Crystal record: AuSnSb (P-43m)

This crystal was built from CuSnSb (F-43m) by replacing Cu by Au, then rearranging the Sn and Sb atoms into a pattern of space group P-43m.

Method
The geometry is from r2SCAN (VASP, 450 eV cutoff) under symmetry constraints. Values from PBEsol (VASP) follow a separate relaxation.

Computing times, on virtual CPUs of a shared Intel Xeon server
Method | k-points | One run
r2SCAN (VASP) | 5×5×5 | not given
r2SCAN (GPAW) | 5×5×5 | 10 min on 4 CPUs
PBEsol (VASP) | 5×5×5 | not given
revTPSS (VASP) | 5×5×5 | not given
HSE06 (VASP) | 6×6×6 | not given
One run is the wall time to compute the 12-atom cell from scratch, at fixed geometry with those k-points, plus any analysis of its bands, orbitals and charges, which differs between methods. HSE06 (VASP) takes its exact exchange from every second k-point along each axis.

The density of states is a broadened average over interpolated bands, and can be 20% or more from the value at the Fermi level itself.

Structure
The crystal is cubic (P-43m). Its primitive cell in JSON:
{"lattice_angstrom": [[0.0, 6.7789, 0.0], [0.0, 0.0, 6.7789], [6.7789, 0.0, 0.0]], "species": ["Au", "Au", "Au", "Au", "Sn", "Sn", "Sn", "Sn", "Sb", "Sb", "Sb", "Sb"], "fractional": [[0.9965, 0.9965, 0.0035], [0.9965, 0.5035, 0.4965], [0.5035, 0.9965, 0.4965], [0.5035, 0.5035, 0.0035], [0.75, 0.75, 0.75], [0.75, 0.25, 0.25], [0.25, 0.75, 0.25], [0.75, 0.75, 0.25], [0.25, 0.25, 0.75], [0.25, 0.25, 0.25], [0.25, 0.75, 0.75], [0.75, 0.25, 0.75]]}

Properties
Property | Method and value
Formation energy (eV/atom) | r2SCAN gives 0.031, PBEsol gives −0.073
Volume per atom (Å³) | r2SCAN gives 25.96, PBEsol gives 25.28
Density of states within 0.4 eV of E_F (states/eV per atom) | r2SCAN gives 0.33, PBEsol gives 0.34

It has no band gap in r2SCAN. It has none in HSE06 either. With 6×6×6 k-points in place of 5×5×5, r2SCAN gives a density of states within 0.4 eV of E_F of 0.42 states/eV per atom.

Stability
At 0 K, the machine-learned potential PET-MAD-S 1.6 finds almost no stiffness against one strain. In r2SCAN another ordering, of space group F-43m, lies 7 meV/atom lower.